Relaxed structures: Cs2NaFeCl6

One point defect at a time was put into Cs2NaFeCl6: Cl vacancy; Cs interstitial. The perfect cell has 30 atoms. Its lattice was held, and the atoms relaxed.

Cs2NaFeCl6 (Fm-3m), spin-polarized, relaxed in r2SCAN:
{"group": "Fm-3m", "cell": {"a": 10.363}, "sites": [["Cl", "24e", 0, 0, 0.2682], ["Cs", "8c", 0.25, 0.25, 0.25], ["Fe", "4b", 0, 0, 0.5], ["Na", "4a", 0, 0, 0]]}

Cs2NaFeCl6 (Fm-3m), spin-polarized, relaxed in PBEsol:
{"group": "Fm-3m", "cell": {"a": 10.26}, "sites": [["Cl", "24e", 0, 0, 0.2682], ["Cs", "8c", 0.25, 0.25, 0.25], ["Fe", "4b", 0, 0, 0.5], ["Na", "4a", 0, 0, 0]]}

A neutral Cl vacancy in Cs2NaFeCl6 (Fm-3m), 30-atom cell, spin-polarized, relaxed in r2SCAN:
29
Lattice="0 5.1816 -5.1816 0 5.1816 5.1816 15.5448 0 5.1816" pbc="T T T"
Cl 5.031 5.182 -2.843
Cl 0.088 5.182 -2.461
Cl 5.031 2.339 0
Cl 0.088 2.721 0
Fe 0.077 5.182 0
Cl 2.459 5.182 0
Na 5.168 5.182 0
Cl 7.889 5.182 0
Fe 10.316 5.182 0
Cl 12.703 5.182 0
Na 15.338 5.182 0
Cl 0.088 7.642 0
Cl 5.031 8.025 0
Cl 10.319 5.182 2.416
Cl 0.088 5.182 2.461
Cs 2.543 2.591 2.591
Cs 7.77 2.591 2.591
Cs 12.975 2.591 2.591
Cs 2.543 7.772 2.591
Cs 7.77 7.772 2.591
Cs 12.975 7.772 2.591
Cl 5.031 5.182 2.843
Cl 10.319 2.416 5.182
Fe 5.508 5.182 5.182
Cl 7.756 5.182 5.182
Na 10.526 5.182 5.182
Cl 13.235 5.182 5.182
Cl 10.319 7.948 5.182
Cl 10.319 5.182 7.948

A neutral Cl vacancy in Cs2NaFeCl6 (Fm-3m), 30-atom cell, spin-polarized, relaxed in PBEsol:
29
Lattice="0 5.1299 -5.1299 0 5.1299 5.1299 15.3896 0 5.1299" pbc="T T T"
Cl 4.957 5.13 -2.83
Cl 0.105 5.13 -2.426
Cl 4.957 2.3 0
Cl 0.105 2.703 0
Fe 0.089 5.13 0
Cl 2.449 5.13 0
Na 5.128 5.13 0
Cl 7.795 5.13 0
Fe 10.208 5.13 0
Cl 12.583 5.13 0
Na 15.197 5.13 0
Cl 0.105 7.556 0
Cl 4.957 7.96 0
Cl 0.105 5.13 2.426
Cl 10.208 5.13 2.393
Cs 2.508 2.565 2.565
Cs 7.718 2.565 2.565
Cs 12.839 2.565 2.565
Cs 2.508 7.695 2.565
Cs 7.718 7.695 2.565
Cs 12.839 7.695 2.565
Cl 4.957 5.13 2.83
Cl 10.208 2.393 5.13
Fe 5.44 5.13 5.13
Cl 7.661 5.13 5.13
Na 10.43 5.13 5.13
Cl 13.121 5.13 5.13
Cl 10.208 7.866 5.13
Cl 10.208 5.13 7.866

A neutral Cs interstitial in Cs2NaFeCl6 (Fm-3m), 30-atom cell, spin-polarized, relaxed in r2SCAN:
31
Lattice="0 5.1816 -5.1816 0 5.1816 5.1816 15.5448 0 5.1816" pbc="T T T"
Cl 0.13 5.621 -2.443
Cl 5.347 2.081 -0.109
Cl 8.016 5.055 -0.011
Fe 10.363 5.181 -0.034
Cl 12.71 5.308 -0.011
Na 5.348 4.793 0.091
Cl 5.477 7.541 0.111
Cl 2.243 5.505 0.178
Cl 10.363 5.182 2.374
Cl 5.743 9.73 2.429
Cs 7.907 2.42 2.503
Cs 12.819 7.943 2.503
Cs 12.73 2.875 2.602
Cs 7.994 7.487 2.602
Cs 3.825 1.587 2.702
Cs 1.358 3.597 2.703
Cl 5.052 4.744 2.741
Cs 2.594 7.771 2.758
Cl 7.725 4.933 4.962
Cl 12.999 5.428 4.963
Cl 10.293 2.409 5.142
Cl 15.381 3.099 5.073
Fe 5.393 4.763 5.134
Fe 15.333 5.601 5.133
Cl 10.433 7.954 5.141
Na 10.361 5.182 5.17
Na 15.377 0.389 5.272
Cl 15.251 8.006 5.293
Cl 2.943 4.855 5.361
Cl 14.984 5.816 7.613
Cl 10.363 5.182 7.913

A neutral Cs interstitial in Cs2NaFeCl6 (Fm-3m), 30-atom cell, spin-polarized, relaxed in PBEsol:
31
Lattice="0 5.1299 -5.1299 0 5.1299 5.1299 15.3896 0 5.1299" pbc="T T T"
Cl 0.206 5.613 -2.396
Cl 5.26 2.022 -0.11
Cl 7.926 5.007 -0.008
Fe 10.26 5.13 -0.031
Cl 12.594 5.253 -0.007
Na 5.289 4.715 0.106
Cl 5.419 7.454 0.11
Cl 2.23 5.481 0.215
Cl 10.259 5.13 2.363
Cl 5.701 9.621 2.386
Cs 7.855 2.392 2.475
Cs 12.665 7.868 2.475
Cs 12.56 2.829 2.564
Cs 7.959 7.431 2.565
Cs 3.761 1.527 2.687
Cs 1.37 3.603 2.687
Cl 4.925 4.647 2.734
Cs 2.566 7.695 2.742
Cl 7.614 4.88 4.856
Cl 12.905 5.38 4.854
Cl 15.26 3.108 5.019
Cl 10.192 2.399 5.087
Fe 5.326 4.687 5.085
Na 10.259 5.13 5.113
Fe 15.193 5.573 5.084
Cl 10.327 7.861 5.087
Na 15.23 0.415 5.235
Cl 15.101 7.936 5.24
Cl 2.901 4.779 5.345
Cl 14.817 5.767 7.516
Cl 10.26 5.13 7.823
